Relaxed structures: Co3Al8

Films of Co3Al8 with (100) faces were cut to different thicknesses. Each has the bulk's composition, and bare surfaces. Indices refer to the conventional cell of the ordered crystal (C2/m). On the cubic axes of the simpler crystal in which Al and Co aren't told apart, (100) is of the type {510}. The in-plane lattice was held at the bulk's, and all atoms relaxed.

The (100) surface of Co3Al8 (C2/m), 4.0 Å film, relaxed in LDA (VASP):
11
Lattice="3.6238 0 0 0 9.6718 0 0 0 16.5414" pbc="T T F"
Al 0 8.423 6.818
Al 0 1.371 7.061
Al 0 4.406 7.149
Al 1.812 6.474 7.254
Co 1.812 2.783 7.734
Co 1.812 8.617 8.271
Co 1.812 4.779 8.807
Al 1.812 1.088 9.288
Al 0 3.156 9.392
Al 0 6.191 9.48
Al 0 8.811 9.723

The (100) surface of Co3Al8 (C2/m), 8.1 Å film, relaxed in LDA (VASP):
22
Lattice="3.6238 0 0 0 9.6718 0 0 0 20.5685" pbc="T T F"
Al 0 4.175 6.507
Al 0 1.64 6.958
Al 1.812 5.901 7.068
Al 0 8.677 7.157
Co 1.812 3.165 7.598
Co 1.812 7.814 8.471
Al 0 6.337 8.906
Al 1.812 1.261 9.118
Al 0 3.414 9.256
Co 1.812 5.068 9.672
Al 0 8.967 9.759
Al 1.812 7.212 10.81
Co 0 1.439 10.896
Al 1.812 3.093 11.312
Al 0 5.246 11.451
Al 1.812 0.17 11.662
Co 0 8.365 12.097
Co 0 3.342 12.97
Al 1.812 7.502 13.412
Al 0 0.606 13.5
Al 1.812 4.867 13.61
Al 1.812 2.332 14.061

The (100) surface of Co3Al8 (C2/m), 12.1 Å film, relaxed in LDA (VASP):
33
Lattice="3.6238 0 0 0 9.6718 0 0 0 24.5957" pbc="T T F"
Al 0 1.756 6.772
Al 0 4.403 6.775
Al 1.812 6.288 6.891
Al 0 8.883 7.265
Co 1.812 3.068 7.607
Co 1.812 8.037 8.566
Al 0 6.469 8.754
Al 1.812 1.065 8.959
Al 0 3.237 9.181
Co 1.812 5.081 9.416
Al 0 8.95 9.983
Al 1.812 7.123 10.794
Al 1.812 3.218 11.119
Al 0 5.198 11.07
Co 0 1.587 11.319
Al 1.812 0.065 11.681
Co 0 7.562 12.298
Al 1.812 5.387 12.914
Co 0 3.865 13.276
Al 0 0.254 13.526
Al 1.812 2.234 13.476
Al 1.812 8.001 13.802
Al 0 6.174 14.613
Co 1.812 0.371 15.179
Al 0 2.215 15.415
Al 1.812 4.387 15.636
Al 0 8.655 15.841
Co 1.812 7.087 16.03
Co 1.812 2.385 16.989
Al 0 6.241 17.33
Al 1.812 8.836 17.704
Al 0 1.049 17.821
Al 0 3.696 17.823
